CsNa2SbSe2S2 (Fmm2)

CsNa2SbSe2S2 was derived from CsNa2SbSe4 (I-42m) by replacing 50% of the Se by S in an ordered pattern.

We optimised the atoms and lattice with plane-wave r2SCAN in our DFT code, keeping the symmetry. We then ran the hybrid HSE06 (VASP) on the result. For comparison we relaxed it with PBEsol (our DFT code).

Computing times, on virtual CPUs of a shared Intel Xeon server
Method | k-points | One run
r2SCAN (our DFT code) | 4×4×4 | 1.7 min on 1 CPU
PBEsol (our DFT code) | 4×4×4 | 57 s on 1 CPU
r2SCAN+SOC (our DFT code) | 4×4×4 | 2.3 min on 2 CPUs
HSE06 (VASP) | 3×3×3 | not given
DD-r2SCANH (VASP) | 3×3×3 | not given
HSE06+BSE (VASP) | 5×5×5 | not given
One run is the wall time to compute the 8-atom cell from scratch, at fixed geometry with those k-points, plus any analysis of its bands, orbitals and charges, which differs between methods. One run of DD-r2SCANH (VASP) leaves out the run for its permittivity. The time of a method with +BSE in its name includes its semilocal bands and screening, but not the run whose gap it borrows.

Spin-orbit coupling is left out of the properties listed below, though the crystal holds Sb. The formation energy's elemental references include the S8 molecule.

The crystal is orthorhombic (Fmm2). Its primitive cell in POSCAR format:
CsNa2SbSe2S2
1.0
-3.8529 3.8529 4.4854
3.8529 -3.8529 4.4854
3.6482 3.6482 -4.4854
Na S Se Sb Cs
2 2 2 1 1
Direct
0.7862 0.2862 0.5
0.2862 0.7862 0.5
0.5213 0.5213 0.3709
0.1505 0.1505 0.6291
0.4458 0.829 0
0.829 0.4458 0
0.4871 0.4871 0
0.9939 0.9939 0

Property | Method and value
Band gap (eV) | r2SCAN gives 2.30, HSE06 gives 2.99, PBEsol gives 1.82
Formation energy (eV/atom) | r2SCAN gives −0.990, PBEsol gives −0.801
Volume per atom (Å³) | r2SCAN gives 31.52, PBEsol gives 30.24
Mean static permittivity | r2SCAN gives 7.2, PBEsol gives 8.5
Bulk modulus (GPa) | PBEsol gives 15
Harmonic-mean electron mass (m_e) | r2SCAN gives 0.943, PBEsol gives 0.841

In r2SCAN the gap is direct; the valence edge is mainly Se p; the conduction edge is mainly Se p, S p and Sb s. SOGGA11 in the program VASP disagrees on the harmonic-mean electron mass, giving 1.710 m_e. The hybrid DD-r2SCANH in the program VASP disagrees on the band gap, giving 3.93 eV. Excitons were added by the Bethe-Salpeter equation (HSE06+BSE, in VASP), on r2SCAN bands moved rigidly to the gap of HSE06. In tests, such excitons' binding energies lay 10 to 90% above those of published calculations. The ions are held still. In a polar crystal their screening weakens the real binding, at times severalfold if it is well under 1 eV. HSE06's gap is often 1 to 3 eV too narrow in a wide-gap crystal, and about 1 eV in a thin film, which puts the excitons too low by as much, and an index up to 15% too high. In HSE06+BSE, the lowest direct exciton's binding energy is 1.04 eV and the lowest bright exciton's energy is 2.37 eV. The binding energy counts from the smallest direct gap, and that exciton is dark or weak.

At 0 K, r2SCAN finds no imaginary vibration at the zone centre.